Relaxed structures: Ba6Ni5O15

In Ba6Ni5O15, one Ni atom in 5 (site 3 of 3) was replaced by Fe or Ge. All runs used one cell of 26 atoms, in which the atoms and the lattice relaxed.

Fe substituting for Ni (site 3 of 3) in Ba6Ni5O15 (R32), 1 in 5, spin-polarized, relaxed in r2SCAN:
{"group": "R3", "cell": {"a": 9.944, "c": 12.723}, "sites": [["Ba", "9b", 0.0024, 0.3336, 0.8333], ["Ba", "9b", 0.0179, 0.6834, 0.333], ["Fe", "3a", 0, 0, 0.4045], ["Ni", "3a", 0, 0, 0.2096], ["Ni", "3a", 0, 0, 0.5951], ["Ni", "3a", 0, 0, 0.7898], ["Ni", "3a", 0, 0, 0.9975], ["O", "9b", 0.0073, 0.1499, 0.6871], ["O", "9b", 0.0132, 0.8595, 0.1241], ["O", "9b", 0.1446, 0.1445, 0.4991], ["O", "9b", 0.1508, 0.0079, 0.3143], ["O", "9b", 0.1532, 0.1399, 0.8769]]}

Fe substituting for Ni (site 3 of 3) in Ba6Ni5O15 (R32), 1 in 5, spin-polarized, relaxed in PBEsol:
{"group": "R3", "cell": {"a": 9.822, "c": 12.675}, "sites": [["Ba", "9b", 0.0013, 0.3334, 0.8333], ["Ba", "9b", 0.0178, 0.6839, 0.3326], ["Fe", "3a", 0, 0, 0.4046], ["Ni", "3a", 0, 0, 0.0001], ["Ni", "3a", 0, 0, 0.2103], ["Ni", "3a", 0, 0, 0.595], ["Ni", "3a", 0, 0, 0.7899], ["O", "9b", 0.0001, 0.8529, 0.4987], ["O", "9b", 0.0051, 0.8553, 0.1216], ["O", "9b", 0.006, 0.1509, 0.6881], ["O", "9b", 0.1495, 0.144, 0.8791], ["O", "9b", 0.1517, 0.006, 0.3133]]}

Ge substituting for Ni (site 3 of 3) in Ba6Ni5O15 (R32), 1 in 5, spin-polarized, relaxed in r2SCAN:
{"group": "R3", "cell": {"a": 9.973, "c": 12.8}, "sites": [["Ba", "9b", 0.0038, 0.3334, 0.8337], ["Ba", "9b", 0.0178, 0.6815, 0.3326], ["Ge", "3a", 0, 0, 0.4038], ["Ni", "3a", 0, 0, 0.2074], ["Ni", "3a", 0, 0, 0.5966], ["Ni", "3a", 0, 0, 0.7903], ["Ni", "3a", 0, 0, 0.9967], ["O", "9b", 0.0073, 0.1486, 0.6879], ["O", "9b", 0.014, 0.8607, 0.1229], ["O", "9b", 0.1452, 0.1439, 0.5017], ["O", "9b", 0.1522, 0.0086, 0.3131], ["O", "9b", 0.1532, 0.1394, 0.8766]]}

Ge substituting for Ni (site 3 of 3) in Ba6Ni5O15 (R32), 1 in 5, spin-polarized, relaxed in PBEsol:
{"group": "R3", "cell": {"a": 9.851, "c": 12.803}, "sites": [["Ba", "9b", 0.0006, 0.3381, 0.5003], ["Ba", "9b", 0.0165, 0.6797, 0.3324], ["Ge", "3a", 0, 0, 0.4041], ["Ni", "3a", 0, 0, 0.2082], ["Ni", "3a", 0, 0, 0.5966], ["Ni", "3a", 0, 0, 0.79], ["Ni", "3a", 0, 0, 0.9985], ["O", "9b", 0.0057, 0.1495, 0.6885], ["O", "9b", 0.0084, 0.8576, 0.1216], ["O", "9b", 0.1479, 0.1466, 0.5017], ["O", "9b", 0.151, 0.1429, 0.8776], ["O", "9b", 0.1532, 0.007, 0.3121]]}
